Orthorhombic CuInSe2 from first principles

The starting structure is that of GeSe (Pnma), with Ge replaced by equal parts of Cu and In in one ordered arrangement.

How was it computed?
VASP relaxed the cell in PBE, with PBE PAW potentials (Cu, Se, In_d), a 500 eV cutoff, Gaussian smearing of 0.02 eV. A copy was also relaxed with the machine-learned potential PET-MAD-S 1.6.

Computing times, on virtual CPUs of a shared server
Method | k-points | One run
PBE (VASP) | 6×3×4 | 6.8 min on 1 CPU
HSE06 (VASP) | 3×2×2 | 13 min on 2 CPUs
PET-MAD-S 1.6 | n/a | under 1 s on 1 CPU
One run is the wall time to compute the 8-atom cell from scratch, at fixed geometry with those k-points, plus any analysis of its bands, orbitals and charges, which differs between methods.

Where are the atoms?
{"space_group": "Pmn21 (No. 31)", "abc_angstrom": [4.192, 8.368, 5.843], "angles": [90, 90, 90], "sites": [["Cu", "2a", 0, 0.1063, 0.1081], ["Se", "2a", 0, 0.8972, 0.3983], ["Se", "2a", 0, 0.3562, 0.3503], ["In", "2a", 0, 0.6464, 0.1433]]}

In has 4 Se at 2.57 to 2.71 Å; Cu has 4 Se at 2.43 to 2.53 Å.

What is known of its stability?
At 0 K, PET-MAD-S 1.6 finds no imaginary vibration in a supercell of 32 atoms.

What does the calculation predict?
Property | Method and value
Formation energy (eV/atom) | PBE gives −0.394, PET-MAD-S 1.6 gives −0.499
Volume per atom (Å³) | PBE gives 25.62, PET-MAD-S 1.6 gives 24.64
Bulk modulus (GPa) | PET-MAD-S 1.6 gives 56

It has no band gap in PBE.

What has been measured?
A sample of this composition has been made, with a cell that fits I-42d (quoted by Mobarak et al., 2020).